Relaxed structures: RuO2

In RuO2, one Ru atom in 8 was replaced by P, Sr or Re. All runs used one cell of 24 atoms, in which the atoms and the lattice relaxed.

P substituting for Ru in RuO2 (P42/mnm), 1 in 8, relaxed in r2SCAN:
{"group": "Immm", "cell": {"a": 6.295, "b": 6.302, "c": 12.137}, "sites": [["O", "4e", 0.2253, 0.5, 0.5], ["O", "4f", 0.2011, 0.5, 0], ["O", "8l", 0, 0.1824, 0.1086], ["O", "8l", 0, 0.1946, 0.373], ["O", "8m", 0.193, 0.5, 0.2497], ["P", "2a", 0, 0, 0], ["Ru", "2c", 0, 0, 0.5], ["Ru", "4i", 0, 0, 0.2437], ["Ru", "4j", 0, 0.5, 0.1201], ["Ru", "4j", 0, 0.5, 0.3746]]}

P substituting for Ru in RuO2 (P42/mnm), 1 in 8, relaxed in PBEsol:
{"group": "Immm", "cell": {"a": 6.284, "b": 6.289, "c": 12.066}, "sites": [["O", "4g", 0, 0.2762, 0], ["O", "4h", 0, 0.2985, 0.5], ["O", "8l", 0, 0.3081, 0.2501], ["O", "8m", 0.1828, 0, 0.1095], ["O", "8m", 0.1943, 0, 0.3728], ["P", "2a", 0, 0, 0], ["Ru", "2c", 0, 0, 0.5], ["Ru", "4i", 0, 0, 0.2442], ["Ru", "4j", 0, 0.5, 0.1245], ["Ru", "4j", 0, 0.5, 0.3801]]}

Sr substituting for Ru in RuO2 (P42/mnm), 1 in 8, relaxed in r2SCAN:
{"group": "Immm", "cell": {"a": 6.439, "b": 6.614, "c": 12.489}, "sites": [["O", "4g", 0, 0.336, 0], ["O", "4h", 0, 0.3095, 0.5], ["O", "8l", 0, 0.3007, 0.2467], ["O", "8m", 0.1929, 0, 0.3765], ["O", "8m", 0.217, 0, 0.1499], ["Ru", "2c", 0, 0, 0.5], ["Ru", "4i", 0, 0, 0.2539], ["Ru", "4j", 0, 0.5, 0.1249], ["Ru", "4j", 0, 0.5, 0.3698], ["Sr", "2a", 0, 0, 0]]}

Sr substituting for Ru in RuO2 (P42/mnm), 1 in 8, relaxed in PBEsol:
{"group": "Immm", "cell": {"a": 6.428, "b": 6.591, "c": 12.411}, "sites": [["O", "4g", 0, 0.3363, 0], ["O", "4h", 0, 0.3101, 0.5], ["O", "8l", 0, 0.3, 0.2471], ["O", "8m", 0.1928, 0, 0.3766], ["O", "8m", 0.2163, 0, 0.1497], ["Ru", "2c", 0, 0, 0.5], ["Ru", "4i", 0, 0, 0.2538], ["Ru", "4j", 0, 0.5, 0.1256], ["Ru", "4j", 0, 0.5, 0.3698], ["Sr", "2a", 0, 0, 0]]}

Re substituting for Ru in RuO2 (P42/mnm), 1 in 8, spin-polarized, relaxed in r2SCAN (doubtful: the cells may be in different spin or electronic states, so their differences needn't come from the stated change):
{"group": "Immm", "cell": {"a": 6.367, "b": 6.395, "c": 12.456}, "sites": [["O", "4e", 0.2002, 0.5, 0.5], ["O", "4f", 0.1962, 0.5, 0], ["O", "8l", 0, 0.1936, 0.1207], ["O", "8l", 0, 0.1963, 0.3752], ["O", "8m", 0.1959, 0.5, 0.2492], ["Re", "2a", 0, 0, 0], ["Ru", "2c", 0, 0, 0.5], ["Ru", "4i", 0, 0, 0.2516], ["Ru", "4j", 0, 0.5, 0.1245], ["Ru", "4j", 0, 0.5, 0.3731]]}

Re substituting for Ru in RuO2 (P42/mnm), 1 in 8, spin-polarized, relaxed in PBEsol:
{"group": "Immm", "cell": {"a": 6.334, "b": 6.362, "c": 12.355}, "sites": [["O", "4e", 0.1965, 0.5, 0.5], ["O", "4f", 0.1913, 0.5, 0], ["O", "8l", 0, 0.1928, 0.1206], ["O", "8l", 0, 0.1948, 0.3756], ["O", "8m", 0.1965, 0.5, 0.2486], ["Re", "2a", 0, 0, 0], ["Ru", "2c", 0, 0, 0.5], ["Ru", "4i", 0, 0, 0.2514], ["Ru", "4j", 0, 0.5, 0.1255], ["Ru", "4j", 0, 0.5, 0.3725]]}
